Relaxed structures from a DFT study of interstitial Mg in Si2ON2 (Cmc21)

They can include metastable forms and reference structures, such as a clean host or a free molecule. Learned potentials proposed many of the starting structures, and made any amorphous part.

A periodic cell (MgN32O16Si32, charge -3, atomic moments summing to 0.5 μB), relaxed in r2SCAN:
81
Lattice="8.8846 -5.5009 0 -8.8846 -5.5009 0 0 -5.5009 -9.712" pbc="T T T"
Si -2.865 -12.832 -9.67
Si 7.222 -10.14 -9.665
Si -1.608 -10.049 -9.619
Si -2.934 -7.415 -9.638
O -0.079 -15.433 -9.486
O -4.462 -12.564 -9.526
O 4.358 -12.634 -9.485
O 0 -9.77 -9.514
N 2.293 -14.403 -9.101
N 1.869 -11.647 -9.061
N -6.983 -11.695 -9.032
N 2.52 -8.922 -9.004
N -2.485 -14.338 -8.9
N -1.988 -11.584 -8.894
N 6.777 -11.597 -8.89
N -2.434 -8.81 -8.809
O -4.553 -9.624 -7.843
Si 1.585 -11.848 -7.36
Si -6.071 -9.098 -7.449
Si 1.519 -6.337 -7.358
Si 2.876 -9.075 -7.319
Si -1.621 -6.309 -7.251
Si -1.601 -11.738 -7.228
Si 6.047 -9.031 -7.225
O -0.02 -12.069 -7.061
Si -3.18 -9.04 -7.071
O -0.048 -6.733 -7.135
O 4.464 -9.373 -7.049
N 2.559 -13.073 -6.818
N -7.124 -10.289 -6.685
N 1.963 -10.325 -6.586
N 2.504 -7.547 -6.583
N -2.495 -13.019 -6.469
N -2.045 -10.269 -6.479
N 7.017 -10.253 -6.481
N -2.574 -7.469 -6.449
Si -4.607 -9.96 -5.136
Mg -5.795 -7.27 -4.962
Si 1.686 -4.687 -4.951
Si 1.498 -10.194 -4.905
Si 2.863 -7.431 -4.891
Si -1.616 -10.102 -4.827
O -0.049 -9.72 -4.791
Si 6.036 -7.396 -4.789
Si -1.411 -4.596 -4.809
Si -2.801 -7.296 -4.738
O 0.153 -4.192 -4.608
O 4.445 -7.409 -4.489
N -6.128 -9.108 -4.154
N 2.431 -8.945 -4.161
O -4.185 -6.783 -4.188
N 1.845 -6.243 -4.166
N 1.685 -11.654 -4.135
N -1.675 -6.117 -4.068
N -1.94 -11.631 -4.038
N 6.528 -8.882 -4.036
N -2.307 -8.79 -3.964
Si 2.84 -9.084 -2.503
Si -7.398 -6.306 -2.508
Si 1.593 -6.296 -2.472
Si 2.92 -3.534 -2.471
Si -2.825 -8.969 -2.366
Si 7.265 -6.292 -2.357
Si -1.505 -6.236 -2.366
Si -2.879 -3.545 -2.403
O 4.424 -9.403 -2.25
O -4.4 -9.241 -2.064
O 0.049 -6.555 -2.032
O 8.822 -6.626 -2.044
N 2.517 -7.55 -1.76
N 1.895 -10.306 -1.734
N -6.447 -7.546 -1.734
N 1.99 -4.782 -1.729
N -2.01 -10.283 -1.616
N -2.41 -7.487 -1.597
N 6.322 -7.532 -1.619
N -1.97 -4.755 -1.595
Si 2.781 -7.425 -0.059
Si -7.394 -4.689 -0.085
Si 1.56 -4.637 -0.067
Si 2.851 -1.906 -0.071
